Relaxed structures: Y2Si2O7

In Y2Si2O7, one Si atom in 8 (site 2 of 2) was replaced by Al or In. All runs used one cell of 44 atoms, in which the atoms and the lattice relaxed.

Y2Si2O7 (P21/m), relaxed in PBEsol (Quantum ESPRESSO):
{"group": "P2_1/m", "cell": {"a": 5.03, "b": 8.034, "c": 7.326, "beta": 109.03}, "sites": [["O", "2e", 0.0757, 0.25, 0.8151], ["O", "2e", 0.4284, 0.75, 0.6888], ["O", "2e", 0.4911, 0.75, 0.3346], ["O", "4f", 0.1678, 0.0785, 0.406], ["O", "4f", 0.282, 0.5829, 0.032], ["Si", "2e", 0.2102, 0.75, 0.1305], ["Si", "2e", 0.3451, 0.25, 0.4252], ["Y", "4f", 0.2728, 0.009, 0.7473]]}

Al substituting for Si (site 2 of 2) in Y2Si2O7 (P21/m), 1 in 8, spin-polarized, relaxed in PBEsol (Quantum ESPRESSO):
44
Lattice="2.6542 0 6.9463 0 8.0033 0 -10.109 0 0.0458" pbc="T T T"
O -8.775 4.666 0.217
O -8.775 7.339 0.217
O -3.716 4.658 0.255
O -3.716 7.347 0.255
Si -9.354 6.002 0.943
Si -4.31 6.002 0.942
O -5.873 6.002 1.321
O -0.819 6.002 1.276
Y -7.053 4.088 1.83
Y -1.974 4.077 1.776
Y -7.053 7.917 1.83
Y -1.974 7.928 1.776
O -7.983 2.001 2.202
O -2.886 2.001 2.192
O -8.413 6.002 2.308
O -3.363 6.002 2.341
O -5.149 0.625 2.823
O -0.127 0.626 2.832
O -5.149 3.377 2.823
O -0.127 3.376 2.832
Si -4.305 2.001 2.97
Si 0.727 2.001 2.968
Si -3.129 6.002 4.009
O -7.294 4.521 4.143
O -2.293 4.617 4.141
Al -8.22 6.002 4.083
O -2.293 7.388 4.141
O -7.294 7.484 4.143
O -4.07 2.001 4.645
O 0.979 2.001 4.63
O -4.54 6.002 4.796
O 0.378 6.002 4.874
Y -0.423 0.044 5.202
Y -5.47 0.076 5.191
Y -5.47 3.925 5.191
Y -0.423 3.957 5.202
O -6.619 2.001 5.717
O -1.576 2.001 5.683
Si 1.919 2.001 6.028
Si -3.138 2.001 6.059
O 1.312 0.671 6.738
O 1.312 3.33 6.738
O -3.743 0.674 6.77
O -3.743 3.328 6.77

In substituting for Si (site 2 of 2) in Y2Si2O7 (P21/m), 1 in 8, spin-polarized, relaxed in PBEsol (Quantum ESPRESSO):
44
Lattice="2.6772 0 6.9422 0 8.0527 0 -10.1891 0 0.043" pbc="T T T"
O -8.857 4.703 0.172
O -8.857 7.377 0.172
O -3.747 4.677 0.278
O -3.747 7.402 0.278
Si -9.393 6.04 0.938
Si -4.324 6.04 0.948
O -5.887 6.04 1.336
O -0.785 6.04 1.275
Y -7.094 4.104 1.798
Y -1.969 4.108 1.757
Y -7.094 7.975 1.798
Y -1.969 7.971 1.757
O -8.084 2.013 2.156
O -2.876 2.013 2.181
O -8.401 6.04 2.26
O -3.35 6.04 2.327
O -5.148 0.637 2.775
O -0.15 0.641 2.843
O -5.148 3.389 2.775
O -0.15 3.386 2.843
Si -4.306 2.013 2.935
Si 0.725 2.013 2.958
Si -3.171 6.04 3.998
O -7.292 4.293 4.095
O -2.356 4.641 4.148
O -2.356 7.438 4.148
O -7.292 7.786 4.095
In -8.209 6.04 4.364
O -4.09 2.013 4.623
O 0.973 2.013 4.622
O -4.612 6.04 4.747
O 0.137 6.04 5.023
Y -5.452 0.113 5.188
Y -0.507 0.099 5.215
Y -5.452 3.913 5.188
Y -0.507 3.928 5.215
O -1.624 2.013 5.709
O -6.66 2.013 5.751
Si 1.94 2.013 6.005
Si -3.191 2.013 6.069
O -3.78 0.673 6.749
O 1.314 0.677 6.708
O 1.314 3.349 6.708
O -3.78 3.353 6.749
